Relaxed structures: LuNiAl2

Films of LuNiAl2 were cut with (001) or (110) faces. Each has the bulk's composition, and bare surfaces. The in-plane lattice was held at the bulk's, and all atoms relaxed.

LuNiAl2 (Cmcm), relaxed in r2SCAN+rVV10:
{"group": "Cmcm", "cell": {"a": 4.007, "b": 9.801, "c": 6.762}, "sites": [["Al", "8f", 0, 0.3473, 0.5534], ["Lu", "4c", 0, 0.0637, 0.75], ["Ni", "4c", 0, 0.2138, 0.25]]}

The (001) surface of LuNiAl2 (Cmcm), 13.5 Å film, relaxed in r2SCAN:
16
Lattice="5.3139 0.0113 0 -1.5233 3.7128 0 0 0 25.8173" pbc="T T F"
Al 3.107 1.275 6.58
Ni 1.814 2.913 7.738
Lu 0.547 0.224 7.797
Al 3.132 1.285 9.184
Al 0.629 2.427 9.857
Ni 1.942 0.797 11.211
Lu 3.219 3.49 11.229
Al 0.64 2.431 12.54
Al 3.151 1.293 13.277
Lu 0.572 0.235 14.589
Ni 1.849 2.927 14.606
Al 3.162 1.297 15.961
Al 0.659 2.439 16.633
Lu 3.244 3.5 18.02
Ni 1.977 0.811 18.08
Al 0.683 2.449 19.237

The (001) surface of LuNiAl2 (Cmcm), 13.5 Å film, relaxed in PBEsol:
16
Lattice="5.2709 -0.0001 0 -1.5189 3.7021 0 0 0 25.8173" pbc="T T F"
Al 3.136 1.287 6.58
Lu 0.571 0.234 7.793
Ni 1.8 2.901 7.754
Al 3.133 1.286 9.194
Al 0.598 2.408 9.86
Ni 1.928 0.791 11.213
Lu 3.18 3.467 11.231
Al 0.609 2.412 12.545
Al 3.143 1.29 13.272
Lu 0.572 0.235 14.586
Ni 1.824 2.911 14.605
Al 3.154 1.294 15.957
Al 0.619 2.416 16.623
Lu 3.181 3.468 18.025
Ni 1.952 0.801 18.063
Al 0.616 2.415 19.238

The (001) surface of LuNiAl2 (Cmcm), 13.5 Å film, relaxed in r2SCAN+rVV10:
16
Lattice="5.2946 0.007 0 -1.5207 3.7065 0 0 0 25.8173" pbc="T T F"
Al 3.104 1.274 6.587
Ni 1.806 2.906 7.748
Lu 0.549 0.225 7.81
Al 3.126 1.283 9.192
Al 0.619 2.419 9.864
Ni 1.933 0.793 11.215
Lu 3.201 3.479 11.233
Al 0.63 2.424 12.542
Al 3.144 1.29 13.275
Lu 0.573 0.235 14.584
Ni 1.841 2.92 14.603
Al 3.155 1.294 15.953
Al 0.648 2.431 16.625
Lu 3.224 3.488 18.007
Ni 1.968 0.808 18.069
Al 0.669 2.44 19.231

The (110) surface of LuNiAl2 (Cmcm), 11.1 Å film, relaxed in r2SCAN:
24
Lattice="6.7803 0 0 0 5.3139 0 0 0 22.9872" pbc="T T F"
Al 3.776 4.428 6.542
Al 6.394 4.428 6.542
Ni 1.695 3.511 7.061
Lu 5.085 1.976 7.557
Lu 1.695 0.928 7.963
Ni 5.085 4.891 8.611
Al 0.358 3.635 9.08
Al 3.032 3.635 9.08
Al 3.751 0.919 10.211
Al 6.419 0.919 10.211
Ni 1.695 4.98 10.671
Lu 5.085 3.659 11.245
Lu 1.695 2.466 11.742
Ni 5.085 1.145 12.316
Al 0.361 5.206 12.777
Al 3.029 5.206 12.777
Al 3.749 2.49 13.907
Al 6.422 2.49 13.907
Ni 1.695 1.233 14.376
Lu 5.085 5.197 15.024
Lu 1.695 4.149 15.43
Ni 5.085 2.614 15.927
Al 0.386 1.697 16.445
Al 3.004 1.697 16.445

The (110) surface of LuNiAl2 (Cmcm), 11.1 Å film, relaxed in PBEsol:
24
Lattice="6.7668 0 0 0 5.2709 0 0 0 22.9872" pbc="T T F"
Al 3.762 4.4 6.553
Al 6.388 4.4 6.553
Ni 1.692 3.455 7.089
Lu 5.075 1.931 7.544
Lu 1.692 0.894 7.959
Ni 5.075 4.83 8.637
Al 0.351 3.569 9.101
Al 3.032 3.569 9.101
Al 3.736 0.922 10.207
Al 6.414 0.922 10.207
Ni 1.692 4.937 10.676
Lu 5.075 3.634 11.245
Lu 1.692 2.441 11.743
Ni 5.075 1.138 12.312
Al 0.353 5.153 12.781
Al 3.031 5.153 12.781
Al 3.735 2.506 13.886
Al 6.415 2.506 13.886
Ni 1.692 1.246 14.35
Lu 5.075 5.182 15.028
Lu 1.692 4.144 15.443
Ni 5.075 2.621 15.899
Al 0.379 1.675 16.434
Al 3.004 1.675 16.434

The (110) surface of LuNiAl2 (Cmcm), 11.1 Å film, relaxed in r2SCAN+rVV10:
24
Lattice="6.7616 0 0 0 5.2946 0 0 0 22.9872" pbc="T T F"
Al 3.763 4.414 6.541
Al 6.379 4.414 6.541
Ni 1.69 3.486 7.068
Lu 5.071 1.967 7.557
Lu 1.69 0.919 7.972
Ni 5.071 4.871 8.614
Al 0.355 3.615 9.085
Al 3.025 3.615 9.085
Al 3.74 0.919 10.21
Al 6.402 0.919 10.21
Ni 1.69 4.96 10.674
Lu 5.071 3.647 11.245
Lu 1.69 2.455 11.742
Ni 5.071 1.143 12.313
Al 0.359 5.184 12.777
Al 3.022 5.184 12.777
Al 3.736 2.488 13.902
Al 6.406 2.488 13.902
Ni 1.69 1.231 14.374
Lu 5.071 5.184 15.015
Lu 1.69 4.136 15.43
Ni 5.071 2.617 15.919
Al 0.382 1.689 16.446
Al 2.999 1.689 16.446
